Crystal record: NbIrCo2 (P4/mmm)

NbIrCo2 was built from TaIrCo2 (P4/mmm; itself made from TaCo3 by substitution) by replacing Ta by Nb.

How was it computed?
We optimised the atoms and lattice with plane-wave PBEsol in VASP, keeping the symmetry. For comparison we relaxed it with PBE (Quantum ESPRESSO).

Computing times, on virtual CPUs of a shared server
Method | k-points | One run
PBEsol (VASP) | 10×10×10 | not given
PBE (Quantum ESPRESSO) | 10×10×10 | 2.3 min on 2 CPUs
r2SCAN (VASP) | 10×10×10 | not given
One run is the wall time to compute the 4-atom cell from scratch, at fixed geometry with those k-points, plus any analysis of its bands, orbitals and charges, which differs between methods.

The properties listed below are for a state with no moment on Co. The thermal expansion is from quasi-harmonic theory to first order, for the perfect crystal. Against 85 measured crystals, PBEsol's mean coefficient was typically 8% off in insulators and 12% in metals, mostly too low, and one time in ten a quarter off or more. The phonons were computed in supercells, with k-meshes of their own and a smearing of 0.3 eV. The heat capacity is that of harmonic phonons and any free electrons at the static lattice, with the work of expansion. Against 97 measured crystals, PBEsol's heat capacity was typically 1.5% off, and one time in ten 5% or more.

Where are the atoms?
The crystal is tetragonal (P4/mmm). Its primitive cell in extended XYZ format, in Å:
4
Lattice="3.7164 0 0 0 3.7164 0 0 0 3.6636" pbc="T T T"
Co 1.858 0 1.832
Co 0 1.858 1.832
Nb 0 0 0
Ir 1.858 1.858 0

What does the calculation predict?
Property | Method and value
Formation energy (eV/atom) | PBEsol gives −0.356, PBE gives −0.306
Volume per atom (Å³) | PBEsol gives 12.65, PBE gives 13.09
Mean linear thermal expansion coefficient at 300 K (10⁻⁶/K) | PBEsol gives 7.30
Heat capacity at constant pressure at 300 K (J/(K·mol of atoms)) | PBEsol gives 24.1

It has no band gap in PBEsol, and the states at the Fermi level are mainly Co d.

What is known of its stability?
At 0 K, PBEsol finds no imaginary vibration at the zone centre.